La2BiAl3O9 (Cmmm)

This crystal was modelled from La2YAl3O9 (Cmmm; itself made from LaAlO3 by substitution) by replacing Y by Bi.

Structure relaxed by PBE in the program Quantum ESPRESSO. Also run on that structure: the hybrid PBE0@PBE (GPAW) and LAK (VASP). Relaxed separately: the machine-learned potential SevenNet-0.

Computing times, on virtual CPUs of a shared server
Method | k-points | One run
PBE (Quantum ESPRESSO) | 6×6×7 | 5.6 min on 16 CPUs
LAK (VASP) | 6×6×7 | not given
PBE0@PBE (GPAW) | 3×3×4 | not given
SevenNet-0 | n/a | under 1 s on 1 CPU
One run is the wall time to compute the 15-atom cell from scratch, at fixed geometry with those k-points, plus any analysis of its bands, orbitals and charges, which differs between methods.

A machine-learned potential finds that this structure, once disturbed, distorts and gains at least 14 meV per atom. The PBE0@PBE k-mesh misses a band edge, which was reached by a step of 0.50 eV along the PBE bands. Spin-orbit coupling is left out of the properties listed below, though the crystal holds Bi. A review of the runs doubts the band gap from PBE0@PBE (GPAW), as the step to a band edge, which was taken from another method's bands, may not hold here.

The crystal is orthorhombic (Cmmm). Its primitive cell in POSCAR format:
La2BiAl3O9
1.0
-6.7957 -5.1009 0
8.4971 0.0026 0
0 0 3.8048
O Al Bi La
9 3 1 2
Direct
0.6666 0.3334 0.5
0.5 0 0
0.3326 0.1656 0
0 0 0.5
0.8344 0.6674 0
0.6674 0.8344 0
0.3334 0.6666 0.5
0.1656 0.3326 0
0 0.5 0
0.6663 0.3337 0
0 0 0
0.3337 0.6663 0
0.5 0.5 0.5
0.1662 0.8338 0.5
0.8338 0.1662 0.5

Al has 6 O at 1.90 Å.

Band gap (eV): PBE gives 3.05, PBE0@PBE gives 5.41, LAK gives 3.72
Formation energy (eV/atom): PBE gives −2.843, SevenNet-0 gives −2.907
Volume per atom (Å³): PBE gives 10.99, SevenNet-0 gives 10.97
Harmonic-mean electron mass (m_e): LAK gives 0.718
Highest TO phonon at Γ (cm⁻¹): SevenNet-0 gives 733

In PBE the gap is indirect; the valence edge is mainly O p; the conduction edge is mainly Bi p.

At 0 K, local-orbital PBE in the program CP2K finds it unstable, with imaginary vibration at the zone centre (down to 95i cm⁻¹).